Relaxed structures: Hf2Ti3N5

A uniaxial stress strained Hf2Ti3N5 along [0001]. Positive strain is tensile. Indices refer to the conventional cell of the ordered crystal (R-3m). On the cubic axes of the simpler crystal in which Ti and Hf aren't told apart, [0001] is of the type <111>. The atoms and the rest of the lattice relaxed, so that the only stress is the imposed one.

Hf2Ti3N5 (R-3m), -1% uniaxial strain along [0001], relaxed in PBEsol (VASP):
{"group": "R-3m", "cell": {"a": 3.084, "c": 36.863}, "sites": [["Hf", "6c", 0, 0, 0.4006], ["N", "3b", 0, 0, 0.5], ["N", "6c", 0, 0, 0.1023], ["N", "6c", 0, 0, 0.3008], ["Ti", "3a", 0, 0, 0], ["Ti", "6c", 0, 0, 0.1976]]}

Hf2Ti3N5 (R-3m), +1% uniaxial strain along [0001], relaxed in PBEsol (VASP):
{"group": "R-3m", "cell": {"a": 3.067, "c": 37.608}, "sites": [["Hf", "6c", 0, 0, 0.4006], ["N", "3b", 0, 0, 0.5], ["N", "6c", 0, 0, 0.1024], ["N", "6c", 0, 0, 0.3009], ["Ti", "3a", 0, 0, 0], ["Ti", "6c", 0, 0, 0.1978]]}

Hf2Ti3N5 (R-3m), +2% uniaxial strain along [0001], relaxed in PBEsol (VASP):
{"group": "R-3m", "cell": {"a": 3.059, "c": 37.98}, "sites": [["Hf", "6c", 0, 0, 0.4006], ["N", "3b", 0, 0, 0.5], ["N", "6c", 0, 0, 0.1024], ["N", "6c", 0, 0, 0.3009], ["Ti", "3a", 0, 0, 0], ["Ti", "6c", 0, 0, 0.1979]]}

Hf2Ti3N5 (R-3m), +2% uniaxial strain along [0001], other dimensions held, relaxed in PBEsol (VASP):
{"group": "R-3m", "cell": {"a": 3.075, "c": 37.98}, "sites": [["Hf", "6c", 0, 0, 0.4006], ["N", "3b", 0, 0, 0.5], ["N", "6c", 0, 0, 0.1023], ["N", "6c", 0, 0, 0.3008], ["Ti", "3a", 0, 0, 0], ["Ti", "6c", 0, 0, 0.1978]]}
